Relaxed structures from a DFT study of interstitial Mg in Si2CN4 (Aea2)

They can include metastable forms and reference structures, such as a clean host or a free molecule. Learned potentials proposed many of the starting structures, and made any amorphous part.

A periodic cell (C12MgN48Si24, charge +2), relaxed in r2SCAN:
85
Lattice="10.9346 0 0 5.4673 -6.963 -7.2743 5.4673 6.963 -7.2743" pbc="T T T"
C 16.473 -0.047 -14.37
C 10.863 0.038 -14.295
C 19.062 -0.037 -11.958
Mg 16.669 -1.295 -11.931
N 18.846 -1.26 -11.944
N 14.343 -1.065 -11.924
C 13.801 0.045 -11.931
N 13.361 1.154 -11.887
N 19.115 1.156 -11.92
N 17.088 3.01 -11.385
N 16.404 -1.204 -9.803
Si 7.684 -4.161 -9.689
Si 13.126 -4.077 -9.746
Si 15.883 -2.872 -9.704
Si 10.374 -2.736 -9.718
Si 16.931 2.811 -9.671
Si 11.454 2.89 -9.722
Si 8.701 4.162 -9.697
Si 14.199 4.182 -9.726
N 10.724 -1.112 -9.451
C 16.454 -0.013 -9.489
C 10.889 0.083 -9.478
N 11.043 1.278 -9.454
N 16.535 1.163 -9.292
N 17.092 -3.793 -8.951
N 11.616 -3.717 -8.994
N 8.869 -3.13 -8.967
N 14.361 -3.126 -8.977
N 7.525 3.127 -8.956
N 12.971 3.226 -8.969
N 15.719 3.818 -8.969
N 10.249 3.88 -8.967
N 11.133 -5.839 -7.262
Si 5.977 -4.123 -7.268
Si 11.471 -4.141 -7.345
Si 8.732 -2.818 -7.276
Si 14.18 -2.813 -7.285
Si 7.657 2.809 -7.267
Si 13.138 2.799 -7.315
Si 10.412 4.115 -7.288
Si 15.846 4.179 -7.285
C 13.628 -0.018 -7.075
N 13.531 1.182 -7.078
N 5.576 -5.734 -7
N 8.444 -1.184 -6.959
N 13.723 -1.219 -7.019
C 8.233 0.005 -6.983
N 16.129 5.812 -6.963
N 8.024 1.194 -6.945
N 10.917 5.72 -6.772
N 12.98 -3.841 -6.552
N 8.88 3.822 -6.555
N 7.499 -3.777 -6.537
N 10.239 -3.273 -6.537
N 15.707 -3.112 -6.543
N 11.605 3.102 -6.542
N 6.14 3.218 -6.547
N 14.328 3.783 -6.546
Si 13.17 -4.151 -4.865
Si 7.636 -4.116 -4.865
Si 10.422 -2.931 -4.863
Si 4.918 -2.734 -4.865
Si 11.459 2.655 -4.881
Si 5.959 2.908 -4.868
Si 14.13 4.109 -4.878
Si 8.737 4.18 -4.892
N 10.898 -1.331 -4.592
N 5.221 -1.092 -4.607
C 10.959 -0.131 -4.613
C 5.428 0.097 -4.598
N 11.018 1.078 -4.569
N 5.632 1.287 -4.528
N 10.296 3.775 -4.158
N 6.145 -3.703 -4.118
N 8.904 -3.232 -4.108
N 3.406 -3.15 -4.107
N 12.956 3.089 -4.115
N 7.474 3.344 -4.122
N 4.733 3.908 -4.135
N 8.382 -1.136 -2.27
C 8.216 0.059 -2.307
N 8.048 1.257 -2.296
N 2.787 -1.205 -2.125
C 2.696 -0.003 -2.149
N 2.603 1.198 -2.095

A periodic cell (C12MgN48Si24), relaxed in r2SCAN:
85
Lattice="10.9346 0 0 5.4673 -6.963 -7.2743 5.4673 6.963 -7.2743" pbc="T T T"
C 11.041 -0.04 -14.297
C 16.33 0.094 -14.284
N 19.591 -1.107 -11.9
C 19.154 0.017 -11.921
N 18.717 1.139 -11.895
N 13.78 -1.12 -11.807
C 13.718 0.088 -11.841
N 13.657 1.292 -11.81
Si 7.67 -4.31 -9.776
Si 8.584 4.26 -9.78
Si 13.191 -4.144 -9.731
Si 10.422 -2.876 -9.703
Si 15.921 -2.822 -9.673
Si 11.386 2.846 -9.68
Si 16.937 2.829 -9.701
Si 14.183 4.132 -9.64
C 10.852 -0.006 -9.462
C 16.403 0 -9.453
N 16.549 1.196 -9.473
N 10.721 -1.212 -9.439
N 16.255 -1.196 -9.363
N 10.968 1.202 -9.427
N 11.685 -3.812 -8.953
N 10.187 3.913 -8.978
N 17.132 -3.802 -8.941
N 8.939 -3.359 -8.949
N 14.394 -3.224 -8.938
N 7.532 3.112 -8.924
N 12.94 3.162 -8.937
N 15.705 3.766 -8.931
Si 6.043 -4.164 -7.273
Si 8.758 -2.849 -7.323
Si 14.223 -2.829 -7.267
N 8.276 -1.165 -7.296
Si 7.716 2.821 -7.251
Si 15.905 4.118 -7.264
Si 10.395 4.227 -7.291
Si 11.445 -4.063 -7.243
Si 13.115 2.824 -7.25
C 8.237 0.005 -7.07
N 5.718 -5.804 -6.979
N 10.971 -5.666 -6.985
N 13.871 -1.19 -7.044
C 13.666 0 -7.029
N 13.462 1.189 -6.964
N 5.426 5.724 -7
N 10.757 5.854 -6.968
N 8.246 1.193 -6.686
N 12.981 -3.776 -6.526
N 7.543 -3.737 -6.497
N 15.735 -3.215 -6.53
N 10.277 -2.987 -6.49
N 6.168 3.092 -6.531
N 11.601 3.223 -6.516
N 14.374 3.788 -6.532
N 8.884 3.862 -6.519
Si 6.039 2.767 -4.851
Si 14.268 4.191 -4.858
Si 13.09 -4.156 -4.848
Si 7.71 -4.066 -4.814
Si 4.918 -2.882 -4.847
Si 10.439 -2.584 -4.754
Si 11.522 2.887 -4.807
Si 8.754 4.247 -4.845
Mg 9.192 0.777 -4.675
N 5.2 -1.217 -4.598
C 5.493 -0.051 -4.595
N 5.848 1.109 -4.545
N 10.627 -0.917 -4.391
N 11.133 1.291 -4.413
N 6.173 -3.781 -4.081
N 11.599 -3.711 -4.094
N 3.45 -3.32 -4.108
N 8.867 -3.013 -4.07
N 7.576 3.18 -4.14
N 13.011 3.343 -4.1
N 4.829 3.726 -4.106
N 10.259 3.857 -4.093
C 11.491 0.062 -4.025
C 12.795 -0.1 -3.013
N 2.234 -1.328 -2.749
N 8.27 1.142 -2.609
N 2.377 1.01 -2.53
C 8.279 -0.027 -2.211
N 8.334 -1.189 -1.929

A periodic cell (C12MgN48Si24, charge -2), relaxed in r2SCAN:
85
Lattice="10.9346 0 0 5.4673 -6.963 -7.2743 5.4673 6.963 -7.2743" pbc="T T T"
C 11.003 -0.004 -14.272
C 16.379 0.048 -14.294
N 19.458 -1.159 -11.869
C 19.169 0.006 -11.91
C 13.718 0.053 -11.852
N 18.889 1.173 -11.917
N 13.873 -1.145 -11.812
N 13.561 1.25 -11.834
Si 7.654 -4.27 -9.728
Si 13.136 -4.083 -9.669
Si 10.365 -2.813 -9.679
Si 15.902 -2.816 -9.683
Si 16.933 2.809 -9.667
Si 11.4 2.896 -9.67
Si 14.206 4.185 -9.659
Si 8.565 4.259 -9.745
N 16.252 -1.185 -9.492
N 10.712 -1.149 -9.485
C 16.391 0.012 -9.457
C 10.86 0.05 -9.466
N 11.036 1.249 -9.405
N 16.407 1.219 -9.435
N 10.178 3.922 -8.961
N 17.1 -3.779 -8.917
N 11.633 -3.712 -8.915
N 8.886 -3.269 -8.92
N 14.37 -3.139 -8.926
N 7.512 3.123 -8.917
N 12.945 3.236 -8.931
N 15.715 3.805 -8.92
C 7.96 -0.001 -7.516
Si 8.75 -2.699 -7.257
Si 13.114 2.857 -7.261
Si 10.364 4.192 -7.263
Si 6.044 -4.128 -7.248
Si 11.448 -4.079 -7.236
Si 14.219 -2.801 -7.247
Si 7.72 2.71 -7.246
Si 15.908 4.133 -7.246
N 5.69 -5.77 -6.952
N 11.065 -5.72 -7.035
N 13.859 -1.165 -6.976
C 13.678 0.027 -7.031
N 13.49 1.218 -7.034
N 5.371 5.763 -6.971
N 8.582 -1.059 -6.921
N 10.772 5.812 -6.939
N 8.252 1.163 -6.826
N 12.988 -3.762 -6.513
N 7.539 -3.72 -6.492
N 15.729 -3.18 -6.51
N 10.277 -3.102 -6.459
N 6.162 3.127 -6.505
N 11.591 3.186 -6.514
N 8.859 3.841 -6.508
N 14.363 3.801 -6.518
Mg 9.634 0.182 -5.685
Si 7.711 -4.074 -4.822
Si 13.128 -4.147 -4.836
Si 4.931 -2.832 -4.829
Si 10.485 -2.696 -4.764
Si 6.019 2.805 -4.827
Si 11.496 2.789 -4.808
Si 8.745 4.176 -4.834
Si 14.227 4.159 -4.837
N 5.249 -1.187 -4.581
C 5.464 -0.003 -4.57
N 11.177 1.146 -4.575
N 10.863 -1.085 -4.454
N 5.683 1.182 -4.49
N 11.625 -3.811 -4.075
N 6.18 -3.749 -4.072
N 3.452 -3.261 -4.096
N 8.915 -3.091 -4.061
N 7.518 3.225 -4.07
N 12.983 3.278 -4.095
N 4.794 3.767 -4.083
N 10.244 3.761 -4.079
C 11.565 -0.02 -4.041
C 12.798 -0.084 -2.948
N 2.28 -1.29 -2.655
N 2.325 1.045 -2.45
N 8.366 -1.146 -2.074
C 8.206 0.048 -2.136
N 8.046 1.243 -2.147

A periodic cell (C12MgN48Si24, charge -4), relaxed in r2SCAN:
85
Lattice="10.9346 0 0 5.4673 -6.963 -7.2743 5.4673 6.963 -7.2743" pbc="T T T"
C 16.454 -0.062 -14.226
C 13.474 -0.068 -12.523
N 13.733 -1.205 -11.85
C 19.189 0.027 -11.857
N 19.073 1.231 -11.871
N 19.304 -1.177 -11.782
N 13.485 1.069 -11.792
Si 15.835 -2.814 -9.693
Si 11.466 2.799 -9.67
Si 16.969 2.774 -9.685
Si 14.216 4.205 -9.658
Si 7.655 -4.284 -9.644
Si 13.239 -4.346 -9.608
Si 10.44 -2.892 -9.632
Si 8.703 4.278 -9.616
C 16.449 -0.035 -9.487
N 16.801 1.111 -9.532
N 16.15 -1.189 -9.368
C 10.972 -0.051 -9.375
N 10.815 -1.251 -9.319
N 11.1 1.151 -9.343
N 17.098 -3.702 -8.959
N 11.647 -3.908 -8.91
N 8.902 -3.251 -8.929
N 14.329 -3.136 -8.924
N 7.536 3.154 -8.93
N 12.959 3.232 -8.913
N 15.692 3.588 -8.933
N 10.242 3.764 -8.923
N 16.202 -5.772 -7.386
Mg 7.278 6.815 -7.423
Si 5.875 -4.232 -7.336
Si 8.66 -2.923 -7.257
Si 14.195 -2.803 -7.256
Si 7.653 2.807 -7.252
Si 13.164 2.861 -7.253
Si 15.869 4.233 -7.334
N 16.225 5.873 -7.348
Si 11.47 -4.207 -7.228
Si 10.396 4.09 -7.245
N 8.339 -1.253 -7.023
N 13.829 -1.167 -6.958
C 8.114 -0.064 -7.033
C 13.706 0.031 -7.027
N 7.884 1.123 -6.999
N 13.586 1.23 -7.043
N 10.816 5.71 -6.958
N 11.195 -5.838 -6.876
N 7.419 -3.871 -6.529
N 12.96 -3.739 -6.481
N 10.198 -3.268 -6.502
N 15.689 -3.181 -6.484
N 11.64 3.145 -6.491
N 6.167 3.284 -6.49
N 8.917 3.672 -6.489
N 14.374 3.828 -6.484
Si 7.651 -4.323 -4.827
Si 13.164 -4.089 -4.809
Si 10.347 -2.867 -4.827
Si 4.952 -2.816 -4.813
Si 6.035 2.828 -4.821
Si 11.469 2.803 -4.807
Si 14.216 4.133 -4.796
Si 8.674 4.197 -4.808
N 10.746 -1.223 -4.657
N 5.551 1.205 -4.702
N 5.438 -1.205 -4.604
C 5.467 0.003 -4.645
C 10.918 -0.03 -4.63
N 11.066 1.168 -4.591
N 6.121 -3.839 -4.07
N 11.625 -3.786 -4.083
N 8.837 -3.192 -4.082
N 13.008 3.126 -4.073
N 4.809 3.789 -4.051
N 10.247 3.784 -4.09
N 3.411 -3.088 -4.049
N 7.556 3.044 -4.038
C 2.833 0.005 -2.602
N 8.581 -1.172 -1.978
N 2.776 -1.143 -1.85
N 2.365 1.072 -1.895
N 8.311 1.143 -1.859
C 8.906 0.016 -1.524
C 10.173 0.061 -0.477

A periodic cell (C12MgN48Si24, charge -4, atomic moments summing to 1.1 μB), relaxed in r2SCAN:
85
Lattice="10.9346 0 0 5.4673 -6.963 -7.2743 5.4673 6.963 -7.2743" pbc="T T T"
C 16.449 -0.058 -14.24
C 13.507 -0.065 -12.487
C 19.19 0.03 -11.875
N 19.07 1.233 -11.876
N 13.751 -1.206 -11.824
N 19.305 -1.174 -11.8
N 13.489 1.079 -11.781
Si 7.649 -4.207 -9.661
Si 15.824 -2.809 -9.696
Si 11.467 2.796 -9.679
Si 16.955 2.766 -9.694
Si 13.259 -4.375 -9.606
Si 10.449 -2.887 -9.641
N 16.862 1.094 -9.56
Si 8.712 4.227 -9.635
Si 14.209 4.226 -9.649
C 16.479 -0.041 -9.501
N 16.153 -1.187 -9.373
C 10.959 -0.046 -9.391
N 11.071 1.157 -9.358
N 10.815 -1.247 -9.335
N 17.096 -3.693 -8.963
N 11.645 -3.91 -8.927
N 8.901 -3.231 -8.933
N 14.316 -3.111 -8.936
N 7.524 3.17 -8.934
N 12.95 3.212 -8.926
N 15.664 3.529 -8.929
N 10.235 3.767 -8.93
N 16.261 5.83 -7.375
N 16.297 -5.811 -7.329
Si 5.862 -4.252 -7.332
Si 8.661 -2.922 -7.252
Si 14.187 -2.8 -7.266
Si 7.649 2.807 -7.253
Si 13.156 2.859 -7.266
Si 15.864 4.219 -7.343
Mg 7.145 6.855 -7.282
Si 11.472 -4.205 -7.247
Si 10.395 4.094 -7.247
N 8.338 -1.254 -7.013
C 8.129 -0.063 -7.04
C 13.681 0.025 -7.021
N 7.917 1.128 -7.019
N 13.556 1.223 -7.033
N 10.805 5.714 -6.971
N 11.178 -5.833 -6.888
N 13.805 -1.172 -6.938
N 7.418 -3.877 -6.54
N 12.957 -3.74 -6.49
N 10.199 -3.267 -6.509
N 15.689 -3.158 -6.5
N 11.631 3.144 -6.496
N 6.163 3.253 -6.493
N 8.908 3.688 -6.499
N 14.367 3.805 -6.489
Si 7.655 -4.306 -4.832
Si 13.15 -4.096 -4.824
Si 10.338 -2.87 -4.83
Si 4.949 -2.824 -4.828
Si 6.033 2.832 -4.82
Si 11.464 2.807 -4.814
Si 14.225 4.143 -4.817
Si 8.671 4.185 -4.807
N 10.751 -1.224 -4.659
N 5.527 1.206 -4.656
N 5.39 -1.203 -4.566
C 5.464 0.002 -4.625
C 10.923 -0.031 -4.625
N 11.108 1.162 -4.579
N 6.117 -3.838 -4.08
N 11.619 -3.787 -4.089
N 8.829 -3.186 -4.087
N 3.404 -3.094 -4.061
N 13.006 3.143 -4.082
N 4.805 3.793 -4.056
N 10.243 3.781 -4.093
N 7.55 3.047 -4.042
C 2.772 0.006 -2.463
N 2.831 -1.157 -1.872
N 8.578 -1.177 -1.938
N 2.428 1.132 -1.919
N 8.372 1.16 -1.852
C 9 0.021 -1.479
C 10.162 0.042 -0.526

A periodic cell (C12MgN48Si24, charge -3, atomic moments summing to 0.5 μB), relaxed in r2SCAN:
85
Lattice="10.9346 0 0 5.4673 -6.963 -7.2743 5.4673 6.963 -7.2743" pbc="T T T"
C 11.001 -0.003 -14.283
C 16.377 0.044 -14.303
N 19.492 -1.149 -11.885
C 19.186 0.012 -11.927
C 13.692 0.052 -11.868
N 18.896 1.176 -11.94
N 13.837 -1.147 -11.826
N 13.541 1.249 -11.848
Si 7.658 -4.29 -9.736
Si 13.136 -4.089 -9.673
Si 10.361 -2.817 -9.68
Si 15.899 -2.814 -9.694
Si 16.939 2.808 -9.671
Si 11.399 2.902 -9.671
Si 14.214 4.181 -9.672
Si 8.542 4.283 -9.736
N 10.727 -1.153 -9.495
N 16.226 -1.179 -9.473
C 10.871 0.047 -9.475
C 16.368 0.017 -9.45
N 11.048 1.246 -9.419
N 16.386 1.224 -9.432
N 10.175 3.915 -8.962
N 17.097 -3.764 -8.924
N 11.632 -3.716 -8.918
N 8.883 -3.255 -8.923
N 14.366 -3.145 -8.929
N 7.523 3.083 -8.921
N 12.948 3.237 -8.935
N 15.718 3.801 -8.92
C 7.97 -0.003 -7.485
Si 6.045 -4.125 -7.263
Si 14.217 -2.801 -7.25
Si 8.753 -2.697 -7.256
Si 13.106 2.863 -7.26
Si 15.91 4.132 -7.25
Si 10.36 4.186 -7.267
Si 11.441 -4.08 -7.236
Si 7.728 2.695 -7.247
N 5.685 -5.768 -6.964
N 11.081 -5.727 -7.042
N 13.864 -1.162 -6.992
C 13.676 0.03 -7.036
N 13.491 1.221 -7.045
N 5.364 5.764 -6.969
N 8.601 -1.057 -6.897
N 10.76 5.811 -6.945
N 8.271 1.158 -6.794
N 12.983 -3.758 -6.518
N 7.531 -3.713 -6.493
N 15.725 -3.186 -6.512
N 10.265 -3.123 -6.46
N 6.165 3.126 -6.508
N 11.589 3.197 -6.518
N 8.855 3.838 -6.511
N 14.364 3.799 -6.52
Mg 9.683 0.176 -5.622
Si 7.708 -4.067 -4.826
Si 13.121 -4.139 -4.836
Si 4.919 -2.834 -4.83
Si 10.503 -2.66 -4.765
Si 6.02 2.804 -4.832
Si 11.489 2.763 -4.802
Si 8.746 4.177 -4.838
Si 14.222 4.157 -4.837
N 5.245 -1.188 -4.592
C 5.466 -0.005 -4.577
N 5.696 1.177 -4.499
N 11.158 1.169 -4.521
N 10.89 -1.096 -4.449
N 11.617 -3.826 -4.079
N 6.175 -3.744 -4.074
N 3.444 -3.258 -4.096
N 8.916 -3.104 -4.068
N 7.517 3.223 -4.072
N 12.971 3.309 -4.093
N 4.794 3.761 -4.085
N 10.246 3.797 -4.094
C 11.643 -0.022 -3.972
C 12.762 -0.08 -2.966
N 2.255 -1.293 -2.56
N 2.372 1.05 -2.454
N 8.36 -1.153 -2.075
C 8.204 0.042 -2.14
N 8.036 1.236 -2.145

A periodic cell (C12MgN48Si24, charge -1, atomic moments summing to 0.6 μB), relaxed in r2SCAN:
85
Lattice="10.9346 0 0 5.4673 -6.963 -7.2743 5.4673 6.963 -7.2743" pbc="T T T"
C 11.006 -0.011 -14.271
C 16.372 0.06 -14.29
N 19.459 -1.161 -11.856
C 19.165 0.003 -11.909
N 18.877 1.169 -11.909
N 13.87 -1.143 -11.804
C 13.722 0.055 -11.845
N 13.576 1.253 -11.823
Si 8.573 4.277 -9.755
Si 7.649 -4.283 -9.736
Si 13.147 -4.082 -9.668
Si 10.374 -2.815 -9.686
Si 15.907 -2.825 -9.682
Si 16.929 2.821 -9.669
Si 11.395 2.902 -9.674
Si 14.193 4.185 -9.659
N 16.308 -1.198 -9.464
N 10.665 -1.142 -9.459
C 16.414 0.002 -9.456
C 10.834 0.057 -9.457
N 16.5 1.204 -9.394
N 10.999 1.257 -9.39
N 10.179 3.94 -8.967
N 17.099 -3.796 -8.921
N 11.64 -3.707 -8.921
N 8.891 -3.284 -8.924
N 14.375 -3.128 -8.93
N 7.514 3.141 -8.921
N 12.939 3.229 -8.931
N 15.706 3.799 -8.923
C 8.024 0.002 -7.368
Si 6.028 -4.138 -7.252
Si 8.743 -2.783 -7.264
Si 14.215 -2.8 -7.25
Si 7.706 2.783 -7.253
Si 13.116 2.857 -7.261
Si 15.899 4.135 -7.25
Si 10.373 4.208 -7.269
Si 11.455 -4.076 -7.244
N 11.052 -5.707 -7.033
N 13.865 -1.164 -6.974
N 8.552 -1.102 -6.95
C 13.676 0.027 -7.03
N 13.48 1.217 -7.033
N 5.378 5.755 -6.974
N 5.693 -5.777 -6.948
N 10.767 5.825 -6.932
N 8.238 1.19 -6.849
N 12.985 -3.762 -6.513
N 7.527 -3.738 -6.482
N 15.727 -3.177 -6.514
N 10.271 -3.09 -6.469
N 6.161 3.125 -6.508
N 11.587 3.188 -6.523
N 8.87 3.841 -6.5
N 14.363 3.804 -6.517
Mg 9.676 0.195 -5.675
Si 7.711 -4.078 -4.806
Si 13.135 -4.149 -4.84
Si 4.932 -2.839 -4.834
Si 10.486 -2.707 -4.762
Si 6.016 2.808 -4.824
Si 11.495 2.806 -4.816
Si 8.741 4.182 -4.821
Si 14.221 4.158 -4.838
N 5.258 -1.192 -4.589
C 5.475 -0.008 -4.576
N 11.163 1.157 -4.582
N 10.838 -1.077 -4.485
N 5.714 1.174 -4.509
N 6.176 -3.759 -4.076
N 11.627 -3.814 -4.076
N 3.454 -3.26 -4.096
N 8.912 -3.074 -4.067
C 11.547 -0.016 -4.059
N 7.521 3.208 -4.075
N 12.98 3.272 -4.095
N 4.794 3.773 -4.087
N 10.246 3.773 -4.082
C 12.779 -0.088 -2.979
N 2.244 -1.301 -2.698
N 2.311 1.033 -2.477
N 8.37 -1.146 -2.071
C 8.209 0.048 -2.131
N 8.053 1.245 -2.148

A periodic cell (C12MgN48Si24, charge +1, atomic moments summing to 0.5 μB), relaxed in r2SCAN:
85
Lattice="10.9346 0 0 5.4673 -6.963 -7.2743 5.4673 6.963 -7.2743" pbc="T T T"
C 10.87 0.047 -14.314
Mg 16.612 -1.141 -12.05
N 18.871 -1.24 -11.914
N 14.266 -1.08 -11.925
C 13.751 0.036 -11.939
C 19.072 -0.018 -11.911
N 13.333 1.155 -11.891
N 19.112 1.175 -11.841
N 16.38 -1.166 -9.846
Si 7.671 -4.161 -9.694
Si 13.127 -4.095 -9.726
Si 10.397 -2.787 -9.688
Si 15.877 -2.836 -9.732
Si 16.931 2.837 -9.676
Si 11.452 2.864 -9.72
Si 8.711 4.157 -9.702
Si 14.195 4.176 -9.732
C 10.936 0.035 -9.468
C 16.436 0.02 -9.52
N 11.093 1.23 -9.467
N 10.778 -1.162 -9.418
N 16.518 1.194 -9.311
N 11.607 -3.806 -8.967
N 17.083 -3.755 -8.957
N 8.872 -3.154 -8.966
N 14.358 -3.107 -8.982
N 7.52 3.14 -8.955
N 12.97 3.226 -8.971
N 10.239 3.831 -8.972
N 15.711 3.821 -8.964
Si 11.465 -4.277 -7.288
Si 5.968 -4.109 -7.277
Si 8.745 -2.834 -7.276
Si 14.17 -2.8 -7.284
Si 7.657 2.803 -7.272
Si 13.138 2.818 -7.309
Si 10.426 4.152 -7.293
Si 15.851 4.185 -7.282
C 13.663 0.009 -7.076
N 13.599 1.213 -7.08
N 5.532 -5.718 -7.022
N 8.423 -1.199 -6.976
N 13.735 -1.193 -7.019
C 8.209 -0.012 -7.003
N 7.991 1.176 -6.971
N 5.261 5.812 -6.985
N 11.195 -5.892 -6.859
N 10.903 5.707 -6.801
N 11.603 3.079 -6.552
N 8.883 3.784 -6.554
N 7.494 -3.782 -6.544
N 12.992 -3.825 -6.544
N 10.246 -3.273 -6.546
N 15.706 -3.098 -6.545
N 6.138 3.214 -6.539
N 14.329 3.814 -6.541
Si 7.625 -4.124 -4.87
Si 13.161 -4.149 -4.867
Si 10.415 -2.92 -4.88
Si 4.915 -2.737 -4.862
Si 11.47 2.681 -4.887
Si 5.967 2.901 -4.857
Si 14.138 4.134 -4.867
Si 8.742 4.169 -4.901
N 10.84 -1.301 -4.613
N 5.239 -1.1 -4.604
C 10.935 -0.103 -4.613
C 5.439 0.09 -4.591
N 11.026 1.103 -4.548
N 5.635 1.28 -4.522
N 10.298 3.786 -4.171
N 11.624 -3.898 -4.1
N 6.135 -3.715 -4.119
N 8.899 -3.244 -4.114
N 3.405 -3.147 -4.113
N 12.972 3.098 -4.117
N 7.483 3.326 -4.111
N 4.741 3.895 -4.119
N 8.395 -1.142 -2.286
C 8.243 0.054 -2.299
N 8.117 1.255 -2.278
N 2.784 -1.208 -2.143
C 2.681 -0.007 -2.149
N 2.554 1.192 -2.092
C 5.499 -0.072 -0.094

A periodic cell (C12MgN48Si24, charge +1, atomic moments summing to 0.5 μB), relaxed in r2SCAN:
85
Lattice="10.9346 0 0 5.4673 -6.963 -7.2743 5.4673 6.963 -7.2743" pbc="T T T"
C 10.877 0.045 -14.322
C 16.414 -0.034 -14.294
N 13.719 -1.247 -11.877
C 13.626 -0.045 -11.924
N 13.534 1.157 -11.922
N 19.363 -1.222 -11.813
C 19.155 -0.033 -11.834
N 18.949 1.156 -11.791
Si 13.174 -4.289 -9.701
Si 7.623 -4.139 -9.704
Si 10.425 -2.961 -9.704
Si 15.823 -2.78 -9.705
Si 11.464 2.645 -9.714
Si 16.876 2.873 -9.701
Si 8.733 4.146 -9.728
Si 14.093 4.15 -9.708
N 16.122 -1.13 -9.457
C 10.929 -0.142 -9.464
N 10.872 -1.345 -9.45
C 16.346 0.057 -9.44
N 10.976 1.068 -9.417
N 16.568 1.244 -9.362
N 11.611 -3.979 -8.951
N 17.069 -3.726 -8.958
N 8.895 -3.256 -8.955
N 14.32 -3.205 -8.957
N 12.974 3.015 -8.959
N 7.469 3.3 -8.962
N 10.295 3.766 -8.997
N 15.654 3.869 -8.975
Si 5.979 -4.111 -7.291
Si 14.157 -2.855 -7.28
Si 8.727 -2.821 -7.294
Si 7.643 2.848 -7.308
Si 13.141 2.753 -7.262
Si 10.404 4.067 -7.268
Si 15.828 4.192 -7.291
N 10.858 5.737 -7.294
Si 11.451 -4.193 -7.247
N 8.378 -1.175 -7.105
C 8.2 0.019 -7.144
N 8.021 1.213 -7.139
N 5.591 -5.727 -7.023
N 13.718 -1.252 -6.986
C 13.617 -0.051 -6.983
N 16.172 5.815 -7.003
N 13.513 1.149 -6.902
N 11.042 -5.819 -6.823
N 6.137 3.216 -6.56
N 12.975 -3.867 -6.521
N 7.495 -3.769 -6.535
N 10.24 -3.184 -6.536
N 15.702 -3.134 -6.535
N 11.613 3.136 -6.521
N 8.884 3.785 -6.541
N 14.329 3.78 -6.533
Si 7.669 -4.181 -4.873
Si 4.931 -2.887 -4.856
N 5.625 1.09 -4.866
Si 5.995 2.778 -4.91
Si 13.112 -4.19 -4.836
Si 10.371 -2.824 -4.849
Si 11.428 2.8 -4.837
Si 8.688 4.105 -4.846
Si 14.19 4.103 -4.846
C 5.502 -0.081 -4.681
N 10.721 -1.199 -4.564
C 10.869 -0.003 -4.594
N 11.024 1.192 -4.565
N 5.388 -1.273 -4.37
N 6.13 -3.893 -4.11
N 11.596 -3.796 -4.109
N 3.402 -3.187 -4.114
N 8.853 -3.192 -4.109
N 7.496 3.079 -4.117
N 12.951 3.153 -4.104
N 4.761 3.657 -4.105
N 10.224 3.813 -4.113
C 7.674 -0.036 -2.253
N 7.819 -1.319 -2.213
Mg 5.718 -1.199 -2.207
N 3.358 -1.099 -2.213
C 2.833 0.016 -2.221
N 2.413 1.134 -2.176
N 8.263 1.08 -2.223

A periodic cell (C12MgN48Si24, charge -3, atomic moments summing to 0.5 μB), relaxed in r2SCAN:
85
Lattice="10.9346 0 0 5.4673 -6.963 -7.2743 5.4673 6.963 -7.2743" pbc="T T T"
C 11.026 -0.043 -14.323
C 16.416 0.044 -14.29
N 19.342 -1.154 -11.95
C 13.701 0.005 -11.901
C 19.177 0.042 -11.918
N 13.616 1.207 -11.922
N 18.987 1.236 -11.863
N 13.813 -1.195 -11.834
N 11.591 3.056 -11.322
Si 7.676 -4.165 -9.716
Si 13.133 -4.136 -9.693
Si 15.885 -2.816 -9.686
Si 16.971 2.85 -9.699
Si 14.16 4.096 -9.653
Si 8.768 4.198 -9.682
Si 10.391 -2.67 -9.643
Si 11.319 2.623 -9.601
C 16.411 0.015 -9.494
N 16.567 1.209 -9.506
N 16.239 -1.179 -9.428
N 10.529 -1.108 -9.206
N 10.632 1.252 -9.074
N 7.55 3.185 -8.982
N 10.306 3.954 -8.961
N 17.105 -3.768 -8.939
N 11.657 -3.704 -8.94
N 8.929 -3.357 -8.937
N 14.384 -3.2 -8.937
N 12.963 3.069 -8.942
N 15.718 3.769 -8.936
C 10.072 0.07 -8.718
C 8.932 0.042 -7.726
Si 6.043 -4.145 -7.257
Si 11.486 -4.086 -7.28
Si 8.759 -2.754 -7.326
Si 14.248 -2.827 -7.26
Si 7.793 2.691 -7.322
Si 13.137 2.798 -7.259
Si 10.407 4.203 -7.275
N 8.411 -1.141 -7.199
N 8.261 1.119 -7.169
Si 15.947 4.079 -7.25
N 5.766 -5.816 -7.053
N 11.177 -5.739 -7.074
N 13.947 -1.179 -7.045
C 13.691 -0.004 -6.992
N 5.352 5.731 -6.997
N 13.435 1.171 -6.895
N 10.726 5.829 -6.883
N 7.527 -3.721 -6.493
N 12.996 -3.737 -6.505
N 15.721 -3.258 -6.499
N 10.251 -3.198 -6.496
N 6.239 3.106 -6.54
N 11.652 3.263 -6.511
N 14.404 3.744 -6.52
N 8.907 3.807 -6.525
Mg 7.087 -0.173 -5.961
Si 11.483 2.873 -4.855
Si 8.727 4.141 -4.857
Si 7.645 -4.138 -4.82
Si 13.175 -4.078 -4.826
Si 5.026 -2.761 -4.819
Si 10.381 -2.797 -4.843
N 5.629 -1.188 -4.823
Si 6.017 2.697 -4.835
Si 14.269 4.155 -4.843
N 5.902 1.034 -4.746
N 10.719 -1.148 -4.587
C 10.915 0.043 -4.641
N 11.095 1.236 -4.625
C 5.096 -0.002 -4.37
N 11.638 -3.727 -4.096
N 8.876 -3.17 -4.065
N 3.45 -3.086 -4.098
N 7.545 3.167 -4.089
N 12.994 3.238 -4.104
N 4.834 3.799 -4.083
N 10.259 3.817 -4.091
N 2.351 1.136 -2.307
C 2.636 -0.027 -2.229
N 8.325 -1.225 -2.075
C 8.172 -0.024 -2.14
N 8.04 1.178 -2.132
N 2.786 -1.206 -2.02
